Relaxed structures: VNi2Al

Films of VNi2Al with (110) faces were cut to different thicknesses. Each has the bulk's composition, and bare surfaces. The in-plane lattice was held at the bulk's, and all atoms relaxed.

VNi2Al (P4/mmm), relaxed in PBEsol (our DFT code):
{"group": "P4/mmm", "cell": {"a": 2.64, "c": 6.669}, "sites": [["Al", "1a", 0, 0, 0], ["Ni", "2h", 0.5, 0.5, 0.2409], ["V", "1b", 0, 0, 0.5]]}

VNi2Al (P4/mmm), relaxed in SG4 (VASP):
{"group": "P4/mmm", "cell": {"a": 2.647, "c": 6.661}, "sites": [["Al", "1a", 0, 0, 0], ["Ni", "2h", 0.5, 0.5, 0.2408], ["V", "1b", 0, 0, 0.5]]}

The (110) surface of VNi2Al (P4/mmm), 3.7 Å film, spin-polarized, relaxed in PBEsol (our DFT code):
8
Lattice="6.6672 0 0 0 3.7338 0 0 0 14.867" pbc="T T F"
Al 0 1.867 6.261
Ni 1.501 0 6.645
Ni 5.166 0 6.645
V 3.334 1.867 6.674
V 3.334 0 8.193
Ni 1.501 1.867 8.222
Ni 5.166 1.867 8.222
Al 0 0 8.606

The (110) surface of VNi2Al (P4/mmm), 5.6 Å film, relaxed in PBEsol (our DFT code):
12
Lattice="6.6672 0 0 0 3.7338 0 0 0 16.734" pbc="T T F"
Al 0 1.867 6.257
Ni 1.592 0 6.618
Ni 5.075 0 6.618
V 3.334 1.867 6.704
Al 0 0 8.367
V 3.334 0 8.367
Ni 1.553 1.867 8.367
Ni 5.114 1.867 8.367
V 3.334 1.867 10.03
Ni 1.592 0 10.116
Ni 5.075 0 10.116
Al 0 1.867 10.477

The (110) surface of VNi2Al (P4/mmm), 7.5 Å film, relaxed in PBEsol (our DFT code):
16
Lattice="6.6672 0 0 0 3.7338 0 0 0 18.601" pbc="T T F"
Al 0 1.867 6.255
Ni 1.627 0 6.617
Ni 5.04 0 6.617
V 3.334 1.867 6.754
Al 0 0 8.307
V 3.334 0 8.429
Ni 1.543 1.867 8.361
Ni 5.124 1.867 8.361
Ni 1.543 0 10.24
Ni 5.124 0 10.24
V 3.334 1.867 10.172
Al 0 1.867 10.294
V 3.334 0 11.847
Ni 1.627 1.867 11.984
Ni 5.04 1.867 11.984
Al 0 0 12.346

The (110) surface of VNi2Al (P4/mmm), 9.3 Å film, relaxed in PBEsol (our DFT code):
20
Lattice="6.6672 0 0 0 3.7338 0 0 0 20.468" pbc="T T F"
Al 0 1.867 6.258
Ni 1.606 0 6.627
Ni 5.062 0 6.627
V 3.334 1.867 6.695
Al 0 0 8.324
V 3.334 0 8.375
Ni 1.587 1.867 8.376
Ni 5.08 1.867 8.376
Ni 1.591 0 10.234
Ni 5.077 0 10.234
Al 0 1.867 10.234
V 3.334 1.867 10.234
Al 0 0 12.144
V 3.334 0 12.093
Ni 1.587 1.867 12.092
Ni 5.08 1.867 12.092
Ni 1.606 0 13.841
Ni 5.062 0 13.841
V 3.334 1.867 13.773
Al 0 1.867 14.21

The (110) surface of VNi2Al (P4/mmm), 9.3 Å film, relaxed in SG4 (VASP):
20
Lattice="6.6677 0 0 0 3.7416 0 0 0 20.468" pbc="T T F"
Al 0 1.871 6.261
Ni 1.607 0 6.615
Ni 5.061 0 6.615
V 3.334 1.871 6.685
Al 0 0 8.321
V 3.334 0 8.374
Ni 1.586 1.871 8.37
Ni 5.082 1.871 8.37
Ni 1.589 0 10.234
Ni 5.078 0 10.234
Al 0 1.871 10.234
V 3.334 1.871 10.234
Al 0 0 12.147
V 3.334 0 12.094
Ni 1.586 1.871 12.098
Ni 5.082 1.871 12.098
V 3.334 1.871 13.783
Ni 1.607 0 13.853
Ni 5.061 0 13.853
Al 0 1.871 14.207
